Relaxed structures: Ga2Al4N3As3

In Ga2Al4N3As3, every Ga atom was replaced by B or In. Each began in the structure of Ga2Al4N3As3, and the atoms and the lattice relaxed within its symmetry.

B2Al4N3As3 (Cm), unstable to distortion according to a learned potential, relaxed in PBEsol (VASP) (doubtful: the result may have an error that comes from the set-up or the analysis):
{"group": "Cm", "cell": {"a": 14.195, "b": 3.238, "c": 7.925, "beta": 100.49}, "sites": [["Al", "2a", 0.0713, 0, 0.645], ["Al", "2a", 0.1949, 0.5, 0.9276], ["Al", "2a", 0.3735, 0, 0.2731], ["Al", "2a", 0.4884, 0, 0.9075], ["As", "2a", 0.0002, 0, 0.3406], ["As", "2a", 0.2279, 0, 0.403], ["As", "2a", 0.3214, 0, 0.9705], ["B", "2a", 0.1088, 0, 0.1849], ["B", "2a", 0.1998, 0.5, 0.5367], ["N", "2a", 0.1063, 0.5, 0.0859], ["N", "2a", 0.1485, 0.5, 0.6779], ["N", "2a", 0.4991, 0.5, 0.8073]]}

In2Al4N3As3 (Cm), held on the lattice of Ga2Al4N3As3, relaxed in r2SCAN (VASP) (doubtful: the result may have an error that comes from the set-up or the analysis):
{"group": "Cm", "cell": {"a": 13.392, "b": 3.552, "c": 8.433, "beta": 105.38}, "sites": [["Al", "2a", 0.0638, 0, 0.6504], ["Al", "2a", 0.1962, 0.5, 0.9247], ["Al", "2a", 0.3808, 0, 0.2697], ["Al", "2a", 0.4708, 0, 0.8594], ["As", "2a", 0.2582, 0, 0.4172], ["As", "2a", 0.3181, 0, 0.9767], ["As", "2a", 0.4876, 0.5, 0.363], ["In", "2a", 0.1, 0, 0.1736], ["In", "2a", 0.2848, 0.5, 0.6323], ["N", "2a", 0.0923, 0.5, 0.0288], ["N", "2a", 0.1301, 0.5, 0.702], ["N", "2a", 0.457, 0.5, 0.7621]]}

In2Al4N3As3 (Cm), held on the lattice of Ga2Al4N3As3, relaxed in PBEsol (VASP) (doubtful: the result may have an error that comes from the set-up or the analysis):
{"group": "Cm", "cell": {"a": 13.345, "b": 3.538, "c": 8.466, "beta": 105.41}, "sites": [["Al", "2a", 0.0665, 0, 0.6498], ["Al", "2a", 0.198, 0.5, 0.9262], ["Al", "2a", 0.3761, 0, 0.2688], ["Al", "2a", 0.4735, 0, 0.8559], ["As", "2a", 0.2535, 0, 0.4188], ["As", "2a", 0.3212, 0, 0.9752], ["As", "2a", 0.4857, 0.5, 0.3634], ["In", "2a", 0.096, 0, 0.171], ["In", "2a", 0.287, 0.5, 0.6372], ["N", "2a", 0.0934, 0.5, 0.03], ["N", "2a", 0.1304, 0.5, 0.7034], ["N", "2a", 0.4588, 0.5, 0.7603]]}
